Relaxed structures: GaAlN2

One point defect at a time was put into GaAlN2: Ga-on-Al antisite (site 1 of 3); Al vacancy (site 2 of 3). The perfect cell has 48 atoms. Its lattice was held, and the atoms relaxed.

A neutral Ga-on-Al antisite (site 1 of 3) in GaAlN2 (P3m1), 48-atom cell, relaxed in PBE (VASP):
{"group": "P3m1", "cell": {"a": 6.346, "c": 15.406}, "sites": [["Al", "1c", "2/3", "1/3", 0.1765], ["Al", "1c", "2/3", "1/3", 0.5011], ["Al", "3d", 0.167, 0.334, 0.176], ["Al", "3d", 0.1673, 0.3347, 0.5018], ["Al", "3d", 0.5, 0.0001, 0.339], ["Ga", "1a", 0, 0, 0.0104], ["Ga", "1a", 0, 0, 0.3394], ["Ga", "1a", 0, 0, 0.6681], ["Ga", "1c", "2/3", "1/3", 0.8392], ["Ga", "3d", 0.1666, 0.3332, 0.8392], ["Ga", "3d", 0.5001, 0.0002, 0.6686], ["Ga", "3d", 0.5001, 0.0002, 0.0101], ["N", "1a", 0, 0, 0.1392], ["N", "1a", 0, 0, 0.4669], ["N", "1a", 0, 0, 0.7965], ["N", "1c", "2/3", "1/3", 0.3008], ["N", "1c", "2/3", "1/3", 0.6249], ["N", "1c", "2/3", "1/3", 0.9673], ["N", "3d", 0.0001, 0.5, 0.463], ["N", "3d", 0.1666, 0.3332, 0.9675], ["N", "3d", 0.167, 0.334, 0.6254], ["N", "3d", 0.1705, 0.3411, 0.2995], ["N", "3d", 0.5, 0.0001, 0.7968], ["N", "3d", 0.5002, 0.0004, 0.1387]]}

A neutral Al vacancy (site 2 of 3) in GaAlN2 (P3m1), 48-atom cell, spin-polarized, relaxed in PBE (VASP):
{"group": "P3m1", "cell": {"a": 6.346, "c": 15.406}, "sites": [["Al", "1b", "1/3", "2/3", 0.1776], ["Al", "1c", "2/3", "1/3", 0.3376], ["Al", "3d", 0.1654, 0.3307, 0.3379], ["Al", "3d", 0.3342, 0.1671, 0.1758], ["Al", "3d", 0.3386, 0.1693, 0.5024], ["Ga", "1b", "1/3", "2/3", 0.8387], ["Ga", "1c", "2/3", "1/3", 0.01], ["Ga", "1c", "2/3", "1/3", 0.6704], ["Ga", "3d", 0.1633, 0.3267, 0.6679], ["Ga", "3d", 0.1671, 0.3341, 0.0106], ["Ga", "3d", 0.3334, 0.1667, 0.8399], ["N", "1b", "1/3", "2/3", 0.302], ["N", "1b", "1/3", "2/3", 0.642], ["N", "1b", "1/3", "2/3", 0.9668], ["N", "1c", "2/3", "1/3", 0.1374], ["N", "1c", "2/3", "1/3", 0.4627], ["N", "1c", "2/3", "1/3", 0.7979], ["N", "3d", 0.1464, 0.2927, 0.4592], ["N", "3d", 0.166, 0.332, 0.797], ["N", "3d", 0.167, 0.3341, 0.1386], ["N", "3d", 0.3329, 0.1664, 0.9675], ["N", "3d", 0.3354, 0.1677, 0.2983], ["N", "3d", 0.3359, 0.1679, 0.6259]]}
